Orthorhombic MnFePt3Ni3 from first principles

MnFePt3Ni3 was modelled from MnFePd3Ni3 (Pmm2; itself made from Ni3Fe by substitution) by replacing Pd by Pt.

Method
The geometry is from PBEsol (VASP, 500 eV cutoff) under symmetry constraints. Single-point runs followed with LAK (VASP). Values from the machine-learned potential PET-OMat-S follow a separate relaxation.

Computing times, on virtual CPUs of a shared server
Method | k-points | One run
PBEsol (VASP) | 10×10×5 | 3.8 min on 8 CPUs
LAK (VASP) | 10×10×5 | 13 min on 12 CPUs
PET-OMat-S | n/a | under 1 s on 1 CPU
One run is the wall time to compute the 8-atom cell from scratch, at fixed geometry with those k-points, plus any analysis of its bands, orbitals and charges, which differs between methods.

The formation energy's elemental references include antiferromagnetic fcc Mn. Bulk MnFePt3Ni3 was computed with parallel spins. At its relaxed geometry under PBEsol, one antiparallel start ends within 15 meV per magnetic atom, so the true order is left open.

Properties
Formation energy (eV/atom): PBEsol gives −0.199, PET-OMat-S gives −0.232
Spin moment per atom (μB): PBEsol gives 1.21, LAK gives 1.34
Volume per atom (Å³): PBEsol gives 12.72, PET-OMat-S gives 13.18
Bulk modulus (GPa): PET-OMat-S gives 139

It has no band gap in PBEsol, and the states at the Fermi level are mainly Ni d and Pt d. Local-orbital PBE in the program CP2K has no result, as it didn't converge within the allowed steps.

Stability
At 0 K, PET-OMat-S finds no imaginary vibration in a supercell of 32 atoms.

Structure
{"space_group": "Pmm2 (No. 25)", "abc_angstrom": [3.736, 3.754, 7.255], "angles": [90, 90, 90], "sites": [["Mn", "1a", 0, 0, 0.9932], ["Fe", "1a", 0, 0, 0.5083], ["Ni", "1d", 0.5, 0.5, 0.9947], ["Ni", "1d", 0.5, 0.5, 0.5057], ["Ni", "1c", 0.5, 0, 0.744], ["Pt", "1b", 0, 0.5, 0.2532], ["Pt", "1c", 0.5, 0, 0.2538], ["Pt", "1b", 0, 0.5, 0.7471]]}